Monoclinic TiWPtCu from first principles

TiWPtCu was modelled from TiWNiCu (Pm; itself made from TiCu by substitution) by replacing Ni by Pt.

How was it computed?
We optimised the atoms and lattice with plane-wave r2SCAN in our DFT code, keeping the symmetry. We then ran the hybrid HSE06 (our DFT code) and LDA (VASP) on the result.

Computing times, on virtual CPUs of a shared Intel Xeon server
Method | k-points | One run
r2SCAN (our DFT code) | 6×11×6 | 4 min on 1 CPU
r2SCAN (VASP) | 6×11×6 | not given
LDA (VASP) | 6×11×6 | not given
r2SCAN+rVV10 (our DFT code) | 6×11×6 | 3.8 min on 1 CPU
HSE06 (our DFT code) | 5×9×5 | 5.2 min on 4 CPUs
One run is the wall time to compute the 8-atom cell from scratch, at fixed geometry with those k-points, plus any analysis of its bands, orbitals and charges, which differs between methods.

HSE06 tends to make a metal's bands too wide and its moments too large, so a GGA is often nearer to measurement. The density of states is a broadened average over interpolated bands, and can be 20% or more from the value at the Fermi level itself.

Where are the atoms?
Monoclinic, Pm (No. 6), with a = 5.772 Å, b = 3.410 Å, c = 5.999 Å, β = 90.3°
Ti 1a (0.650, 0, 0.748), 1b (0.354, 1/2, 0.499)
Pt 1a (0.120, 0, 0.751), 1a (0.110, 0, 0.250)
Cu 1b (0.877, 1/2, 0.999), 1b (0.871, 1/2, 0.499)
W 1b (0.379, 1/2, 0.010), 1a (0.639, 0, 0.244)

What does the calculation predict?
Property | Method and value
Formation energy (eV/atom) | r2SCAN gives −0.247
Volume per atom (Å³) | r2SCAN gives 14.76
Density of states at E_F (states/eV per atom) | r2SCAN gives 0.59, HSE06 gives 0.40, LDA gives 0.68

It has no band gap in r2SCAN. It has none in HSE06 either. The machine-learned potential SevenNet-0 has no result, as it relaxes the crystal to another structure. The force field EAM has no result, as it relaxes the crystal to another structure.